Crystal record: LiFeHf2O6 (Amm2)

LiFeHf2O6 was built from KScTi2O6 (Cm; itself made from BaTiO3 by substitution) by replacing Ti by Hf, then replacing Sc by Fe, then replacing K by Li.

How was it computed?
r2SCAN: meta-GGA DFT (our DFT code), gave the structure
HSE06: hybrid DFT (VASP), at the r2SCAN geometry

Computing times, on virtual CPUs of a shared Intel Xeon (Granite Rapids) server
Method | k-points | One run
r2SCAN (our DFT code) | 8×8×4 | 2.4 min on 4 CPUs
r2SCAN (VASP) | 8×8×4 | not given
LAK (VASP) | 8×8×4 | not given
HSE06 (VASP) | 4×4×2 | not given
One run is the wall time to compute the 10-atom cell from scratch, at fixed geometry with those k-points, plus any analysis of its bands, orbitals and charges, which differs between methods.

A machine-learned potential finds that this structure, once disturbed, distorts and gains at least 194 meV per atom. Bulk LiFeHf2O6 was computed with parallel spins. At its relaxed geometry under PBEsol, one antiparallel start ends about 20 meV per magnetic atom lower, so the moment, gap and stability given are not the ground state's.

What does the calculation predict?
Band gap (eV): r2SCAN gives 1.21, HSE06 gives 2.58
Formation energy (eV/atom): r2SCAN gives −2.672
Spin moment per atom (μB): r2SCAN gives 0.50, HSE06 gives 0.50
Volume per atom (Å³): r2SCAN gives 13.61

In r2SCAN the valence edge is mainly O p; the conduction edge is mainly Fe d. In VASP, r2SCAN gives a band gap of 1.02 eV. PBEsol in the program VASP disagrees on the band gap, giving 0.31 eV. Local-orbital PBEsol in the program CP2K disagrees on the band gap, giving 0.50 eV.

What is known of its stability?
At 0 K, the machine-learned potential CHGNet 0.3.0 finds it unstable, with imaginary vibration at the zone centre (down to 201i cm⁻¹).

Where are the atoms?
data_LiFeHf2O6
_symmetry_space_group_name_H-M 'Amm2'
_symmetry_Int_Tables_number 38
_cell_length_a 7.991
_cell_length_b 5.575
_cell_length_c 6.112
_cell_angle_alpha 90
_cell_angle_beta 90
_cell_angle_gamma 90
loop_
_atom_site_label
_atom_site_fract_x
_atom_site_fract_y
_atom_site_fract_z
O1 0.2128 0.2776 0.3062
O2 0 0 0.5484
O3 0.5 0 0.5562
Li1 0.5 0 0.866
Fe1 0 0 0.8513
Hf1 0.2503 0 0.5056